Computed properties of Pb3W2O9 (R-3c)

Pb3W2O9 was modelled from Ba3W2O9 (R-3c) by replacing Ba by Pb.

Quantum ESPRESSO relaxed the cell in LDA, with GBRV 1.5 ultrasoft LDA pseudopotentials, cutoffs of 50 Ry for the orbitals and 400 Ry for the density, and Gaussian smearing of 0.02 eV. That geometry also served for the hybrid HSE06@PBE (GPAW) and SCAN (VASP). A copy was also relaxed with the machine-learned potential MACE-MPA-0.

Computing times, on virtual CPUs of a shared server
Method | k-points | One run
LDA (Quantum ESPRESSO) | 3×3×3 | 3.6 min on 8 CPUs
SCAN (VASP) | 3×3×3 | not given
HSE06@PBE (GPAW) | 2×2×2 | not given
MACE-MPA-0 | n/a | under 1 s on 1 CPU
One run is the wall time to compute the 28-atom cell from scratch, at fixed geometry with those k-points, plus any analysis of its bands, orbitals and charges, which differs between methods.

A machine-learned potential finds that this structure, once disturbed, distorts and gains at least 79 meV per atom. Spin-orbit coupling is left out of the properties listed below, though the crystal holds Pb and W.

The crystal is trigonal, R-3c (No. 167, hexagonal axes), with a = 9.779 Å, c = 13.500 Å. Its sites are O 36f (0.1783, 0.0167, 0.0873), 18e (0, 0.1465, 3/4); Pb 18e (0, 0.3059, 1/4); W 12c (0, 0, 0.1393). Pb has 6 O at 2.57 to 2.69 Å; W has 6 O at 1.81 to 2.07 Å.

Property | Method and value
Band gap (eV) | LDA gives 2.68, HSE06@PBE gives 4.12, SCAN gives 3.09
Formation energy (eV/atom) | LDA gives −1.987
Volume per atom (Å³) | LDA gives 13.31, MACE-MPA-0 gives 15.33

In LDA the gap is indirect; the valence edge is mainly O p.

At 0 K, MACE-MPA-0 finds it unstable, with imaginary vibration at the zone centre (down to 71i cm⁻¹).